Relaxed structures: In6PAs5

One point defect at a time was put into In6PAs5: As vacancy (site 1 of 3); Cu interstitial; O interstitial. The perfect cell has 24 atoms. Its lattice was held, and the atoms relaxed.

In6PAs5 (R3), relaxed in r2SCAN:
{"group": "R3", "cell": {"a": 7.424, "c": 21.129}, "sites": [["As", "3a", 0, 0, 0.2092], ["As", "3a", 0, 0, 0.5402], ["As", "9b", 0, 0.6645, 0.3751], ["In", "3a", 0, 0, 0.3346], ["In", "3a", 0, 0, 0.6651], ["In", "3a", 0, 0, 0.9975], ["In", "9b", 0.0019, 0.675, 0.8339], ["P", "3a", 0, 0, 0.8752]]}

In6PAs5 (R3), relaxed in r2SCAN+D4:
{"group": "R3", "cell": {"a": 7.398, "c": 21.059}, "sites": [["As", "3a", 0, 0, 0.2093], ["As", "3a", 0, 0, 0.5401], ["As", "9b", 0.0022, 0.6689, 0.7085], ["In", "3a", 0, 0, 0.3346], ["In", "3a", 0, 0, 0.665], ["In", "3a", 0, 0, 0.9975], ["In", "9b", 0.002, 0.6751, 0.8339], ["P", "3a", 0, 0, 0.8752]]}

In6PAs5 (R3), relaxed in r2SCANh:
{"group": "R3", "cell": {"a": 7.403, "c": 21.063}, "sites": [["As", "3a", 0, 0, 0.2092], ["As", "3a", 0, 0, 0.5402], ["As", "9b", 0, 0.6646, 0.3751], ["In", "3a", 0, 0, 0.3345], ["In", "3a", 0, 0, 0.6651], ["In", "3a", 0, 0, 0.9976], ["In", "9b", 0.0019, 0.6749, 0.8339], ["P", "3a", 0, 0, 0.8752]]}

A neutral As vacancy (site 1 of 3) in In6PAs5 (R3), 24-atom cell, relaxed in r2SCAN:
23
Lattice="-7.4236 0 0 -3.7118 -6.429 0 3.7118 -2.143 14.0861" pbc="T T T"
In -7.513 -0.336 0.143
As -3.63 -2.264 2.4
As -7.401 -4.338 2.641
P -3.637 -6.461 2.672
In -6.124 -6.536 3.407
In -6.1 -2.169 3.455
In -2.457 -4.313 3.576
As -6.199 -6.397 6.093
As -2.505 -4.253 6.237
As -6.174 -2.087 6.154
In -3.772 -6.406 7.113
In 0.01 -4.245 7.059
In -3.709 -2.057 7.119
P -0.062 -4.127 9.654
As -3.845 -6.301 9.799
As -3.729 -1.949 9.799
In -2.478 -4.159 10.571
In 1.172 -2.056 10.581
In -6.348 -6.133 10.816
As -2.299 -4.396 13.212
As 1.196 -2.158 13.236
In 0.406 -4.752 13.697
In -3.969 -6.399 14.045

A neutral As vacancy (site 1 of 3) in In6PAs5 (R3), 24-atom cell, relaxed in PBEsol:
23
Lattice="-7.3948 0 0 -3.6974 -6.4041 0 3.6974 -2.1347 14.0318" pbc="T T T"
In -7.392 -0.098 0.061
As -3.647 -2.244 2.436
P -3.639 -6.392 2.635
As -7.434 -4.293 2.555
In -6.12 -6.462 3.341
In -6.136 -2.14 3.413
In -2.467 -4.296 3.602
As -6.172 -6.37 6.037
As -6.157 -2.1 6.121
As -2.477 -4.243 6.255
In -3.759 -6.401 7.076
In -7.36 -4.255 7.075
In -3.694 -2.042 7.081
P 0.001 -4.187 9.674
As -3.774 -6.325 9.757
As -3.68 -1.976 9.764
In -2.425 -4.177 10.533
In 1.202 -2.098 10.569
In -6.234 -6.192 10.829
As -2.352 -4.347 13.169
As 1.171 -2.176 13.208
In 0.302 -4.718 13.731
In -4.011 -6.396 13.892

A neutral As vacancy (site 1 of 3) in In6PAs5 (R3), 24-atom cell, relaxed in r2SCAN+D4:
23
Lattice="-7.3978 0 0 -3.6989 -6.4067 0 3.6989 -2.1356 14.0391" pbc="T T T"
In -7.471 -0.315 0.131
As -3.615 -2.26 2.386
As -7.376 -4.322 2.63
P -3.619 -6.434 2.657
In -6.099 -6.514 3.386
In -6.076 -2.161 3.439
In -2.447 -4.297 3.572
As -6.178 -6.375 6.064
As -6.152 -2.079 6.131
As -2.497 -4.238 6.223
In 0.013 -4.233 7.035
In -3.763 -6.386 7.093
In -3.697 -2.046 7.1
P -0.06 -4.117 9.622
As -3.841 -6.28 9.77
As -3.717 -1.938 9.771
In -2.47 -4.146 10.534
In 1.164 -2.049 10.546
In -6.33 -6.113 10.804
As -2.291 -4.385 13.168
As 1.191 -2.153 13.195
In 0.41 -4.746 13.65
In -3.969 -6.38 13.995

A neutral Cu interstitial in In6PAs5 (R3), 24-atom cell, relaxed in r2SCAN:
25
Lattice="-7.4236 0 0 -3.7118 -6.429 0 3.7118 -2.143 14.0861" pbc="T T T"
P -3.724 -6.425 2.569
As -7.405 -4.262 2.568
As -3.694 -2.158 2.618
In -6.149 -6.413 3.409
In -2.469 -4.368 3.415
In -6.2 -2.063 3.417
Cu -8.65 -6.442 5.844
As -6.225 -6.411 6.064
As -2.444 -4.349 6.069
As -6.186 -2.096 6.069
In -3.675 -2.201 7.029
In -3.777 -6.428 7.09
In 0.033 -4.234 7.11
As -3.714 -6.432 9.709
P -0.008 -4.295 9.674
As -3.721 -2.143 9.659
In -6.227 -6.392 10.534
In -2.426 -4.272 10.533
In 1.211 -2.205 10.533
As -6.196 -6.431 13.173
As -2.465 -4.27 13.172
As 1.24 -2.16 13.172
In -3.707 -6.427 14.015
In -0.004 -8.571 14.083
In 0.001 -4.292 14.074

A neutral Cu interstitial in In6PAs5 (R3), 24-atom cell, relaxed in PBEsol:
25
Lattice="-7.3948 0 0 -3.6974 -6.4041 0 3.6974 -2.1347 14.0318" pbc="T T T"
In -3.7 -6.402 -0.001
P -3.716 -6.399 2.559
As -7.365 -4.232 2.558
As -3.669 -2.161 2.619
In -6.133 -6.384 3.394
In -2.444 -4.37 3.406
In -6.165 -2.035 3.409
Cu -8.622 -6.419 5.753
As -6.196 -6.384 6.041
As -2.441 -4.325 6.051
As -6.173 -2.097 6.051
In -3.673 -2.177 7
In -3.751 -6.404 7.07
In 0.021 -4.234 7.087
P -0.01 -4.28 9.638
As -3.709 -2.134 9.621
As -3.701 -6.407 9.681
In -6.207 -6.366 10.495
In -2.415 -4.253 10.493
In 1.203 -2.2 10.494
As -6.172 -6.405 13.124
As -2.453 -4.252 13.123
As 1.235 -2.154 13.124
In -3.691 -6.401 13.96
In 0.002 -4.277 14.029

A neutral Cu interstitial in In6PAs5 (R3), 24-atom cell, relaxed in r2SCAN+D4:
25
Lattice="-7.3978 0 0 -3.6989 -6.4067 0 3.6989 -2.1356 14.0391" pbc="T T T"
P -3.711 -6.403 2.562
As -7.378 -4.245 2.562
As -3.679 -2.153 2.614
In -6.128 -6.39 3.4
In -2.458 -4.355 3.407
In -6.177 -2.054 3.409
Cu -8.621 -6.42 5.785
As -6.198 -6.388 6.047
As -2.439 -4.328 6.052
As -6.168 -2.094 6.052
In -3.666 -2.187 7.005
In -3.759 -6.406 7.068
In 0.029 -4.224 7.087
P -0.009 -4.281 9.642
As -3.709 -2.135 9.626
As -3.701 -6.409 9.678
In -6.206 -6.37 10.5
In -2.418 -4.257 10.498
In 1.206 -2.198 10.499
As -6.174 -6.409 13.129
As -2.456 -4.255 13.128
As 1.235 -2.152 13.129
In -0.004 -8.541 14.037
In -3.693 -6.404 13.971
In 0.002 -4.277 14.031

A neutral O interstitial in In6PAs5 (R3), 24-atom cell, relaxed in r2SCAN:
25
Lattice="-7.4236 0 0 -3.7118 -6.429 0 3.7118 -2.143 14.0861" pbc="T T T"
In -7.493 -4.166 0.008
In -3.814 -2.035 0.054
P -3.813 -6.294 2.486
O -6.738 -1.229 2.454
As -7.383 -4.515 2.63
As -3.57 -2.302 2.669
In -2.392 -4.442 3.539
In -6.121 -6.582 3.561
In -5.935 -2.642 3.719
As -6.21 -6.445 6.2
As -2.469 -4.3 6.174
As -6.202 -2.174 6.264
In -3.736 -6.407 7.067
In -3.707 -2.167 7.107
In -0.032 -4.317 7.151
As -3.732 -6.39 9.698
P -0.06 -4.273 9.709
As -3.739 -2.127 9.735
In -6.234 -6.347 10.54
In 1.157 -2.172 10.526
In -2.46 -4.259 10.637
As -6.247 -6.258 13.165
As 1.086 -2.046 13.153
As -2.581 -4.119 13.278
In -0.165 -8.331 14.012

A neutral O interstitial in In6PAs5 (R3), 24-atom cell, relaxed in PBEsol:
25
Lattice="-7.3948 0 0 -3.6974 -6.4041 0 3.6974 -2.1347 14.0318" pbc="T T T"
In -7.467 -4.134 0.012
In -3.81 -2.015 0.066
O -6.693 -1.265 2.388
P -3.784 -6.297 2.463
As -7.337 -4.521 2.619
As -3.547 -2.318 2.666
In -2.37 -4.456 3.524
In -6.076 -6.581 3.552
In -5.908 -2.645 3.716
As -2.464 -4.273 6.146
As -6.191 -6.41 6.177
As -6.186 -2.152 6.248
In -3.728 -6.367 7.047
In -0.038 -4.291 7.126
In -3.697 -2.15 7.081
As -3.716 -6.36 9.668
P -0.064 -4.255 9.672
As -3.725 -2.117 9.702
In -6.212 -6.316 10.498
In 1.149 -2.165 10.483
In -2.449 -4.238 10.606
As -6.227 -6.213 13.116
As 1.067 -2.027 13.101
As -2.58 -4.083 13.234
In -0.179 -8.275 13.949

A neutral O interstitial in In6PAs5 (R3), 24-atom cell, relaxed in r2SCAN+D4:
25
Lattice="-7.3978 0 0 -3.6989 -6.4067 0 3.6989 -2.1356 14.0391" pbc="T T T"
In -7.471 -4.144 0.011
In -3.805 -2.021 0.059
O -6.708 -1.242 2.426
P -3.795 -6.284 2.477
As -7.35 -4.513 2.62
As -3.551 -2.307 2.661
In -2.375 -4.442 3.529
In -6.092 -6.573 3.553
In -5.91 -2.642 3.707
As -6.191 -6.417 6.18
As -2.463 -4.279 6.153
As -6.185 -2.159 6.241
In -3.726 -6.378 7.045
In -0.034 -4.295 7.127
In -3.698 -2.154 7.084
As -3.718 -6.365 9.667
P -0.061 -4.257 9.676
As -3.727 -2.118 9.704
In -6.212 -6.323 10.504
In 1.153 -2.164 10.492
In -2.452 -4.243 10.605
As -6.228 -6.227 13.122
As 1.077 -2.032 13.109
As -2.577 -4.096 13.235
In -0.17 -8.292 13.965

A neutral O interstitial in In6PAs5 (R3), 24-atom cell, relaxed in HSE06:
25
Lattice="-7.4248 0 0 -3.7124 -6.4301 0 3.7124 -2.1434 14.0698" pbc="T T T"
In -7.491 -4.175 0.001
In -3.809 -2.043 0.048
P -3.829 -6.269 2.483
O -6.757 -1.198 2.494
As -7.397 -4.494 2.627
As -3.585 -2.281 2.666
In -6.138 -6.559 3.549
In -2.407 -4.418 3.528
In -5.946 -2.626 3.716
As -6.203 -6.458 6.189
As -2.462 -4.314 6.166
As -6.193 -2.192 6.267
In -3.729 -6.423 7.055
In -0.024 -4.333 7.143
In -3.696 -2.181 7.097
As -3.731 -6.396 9.686
P -0.056 -4.279 9.699
As -3.736 -2.131 9.724
In -6.233 -6.351 10.526
In 1.16 -2.177 10.51
In -2.457 -4.264 10.619
As 1.094 -2.053 13.137
As -6.246 -6.268 13.151
As -2.577 -4.128 13.259
In -0.159 -8.342 13.994

A neutral O interstitial in In6PAs5 (R3), 24-atom cell, relaxed in r2SCANh:
25
Lattice="-7.4029 0 0 -3.7014 -6.4111 0 3.7014 -2.137 14.0417" pbc="T T T"
In -7.472 -4.157 0.007
In -3.801 -2.032 0.051
P -3.809 -6.267 2.48
O -6.726 -1.216 2.462
As -7.367 -4.497 2.622
As -3.564 -2.289 2.659
In -6.111 -6.557 3.548
In -2.39 -4.421 3.527
In -5.921 -2.631 3.705
As -6.19 -6.431 6.179
As -2.459 -4.292 6.155
As -6.181 -2.174 6.245
In -3.723 -6.395 7.043
In -0.029 -4.309 7.128
In -3.693 -2.165 7.084
As -3.721 -6.373 9.666
P -0.059 -4.262 9.678
As -3.728 -2.122 9.704
In -6.215 -6.33 10.506
In 1.155 -2.166 10.493
In -2.454 -4.248 10.603
As -6.229 -6.244 13.124
As 1.086 -2.042 13.111
As -2.573 -4.11 13.236
In -0.163 -8.311 13.968
